BaFeCoP2O8 (R3)

This crystal was built from BaFe2P2O8 (R-3) by replacing 50% of the Fe by Ni in an ordered pattern, then replacing Ni by Co.

Method
We optimised the atoms and lattice with plane-wave r2SCAN in VASP, keeping the symmetry. For comparison we relaxed it with PBEsol (VASP) and the machine-learned potential CHGNet 0.3.0.

Computing times, on virtual CPUs of a shared AMD EPYC server
Method | k-points | One run
r2SCAN (VASP) | 8×8×8 | not given
PBEsol (VASP) | 8×8×8 | not given
OFR2 (VASP) | 8×8×8 | not given
CHGNet 0.3.0 | n/a | under 1 s on 1 CPU
PBEsol+DMFT (w2dynamics) | 8×8×8 | 25 min on 8 CPUs
One run is the wall time to compute the 13-atom cell from scratch, at fixed geometry with those k-points, plus any analysis of its bands, orbitals and charges, which differs between methods. DMFT's k-points and times are for primitive cells, which can have fewer atoms, and one run covers its bands and all the iterations of its loop.

The formation energy's elemental references include orthorhombic P. Bulk BaFeCoP2O8 was computed with parallel spins. At its relaxed geometry under PBEsol, one antiparallel start ends about 380 meV per magnetic atom higher, and no other order was tried.

Structure
The crystal is trigonal, R3 (No. 146, hexagonal axes), with a = 4.796 Å, c = 23.694 Å. Its sites are O 3a (0, 0, 0.3614), 3a (0, 0, 0.6386), 9b (0.0220, 0.3687, 0.2197), 9b (0.3294, 0.3598, 0.1137); P 3a (0, 0, 0.4252), 3a (0, 0, 0.5748); Co 3a (0, 0, 0.1684); Fe 3a (0, 0, 0.8316); Ba 3a (0, 0, 0.9999).

Properties
Property | r2SCAN | PBEsol | CHGNet 0.3.0
Band gap (eV) | 0.63 | 0.59 | n/a
Formation energy (eV/atom) | −2.436 | −2.180 | n/a
Spin moment per atom (μB) | 0.54 | 0.54 | n/a
Volume per atom (Å³) | 12.10 | 11.93 | 12.83
Bulk modulus (GPa) | n/a | n/a | 52
Harmonic-mean electron mass (m_e) | 3.841 | n/a | n/a

In r2SCAN the valence edge is mainly Co d; the conduction edge is mainly Fe d. The hybrid HSE06 in the program VASP has no result, as it failed a test of convergence. Dynamical mean-field theory (PBEsol+DMFT in w2dynamics; U = 8.1 eV and J = 0.88 eV on Co d; U = 7.2 eV and J = 0.82 eV on Fe d; a static U of 8 eV on O p and 2 eV on P p) describes the paramagnet at 600 K. Such results depend on U and J, and a gap is typically 0.6 eV off. The paramagnet is an insulator, whose states are 94% Co and Fe d just below the gap and 96% just above. It has a gap of about 4.0 eV and unscreened d moments of up to 3.8 μB.

Stability
At 0 K, CHGNet 0.3.0 finds no imaginary vibration in a supercell of 52 atoms.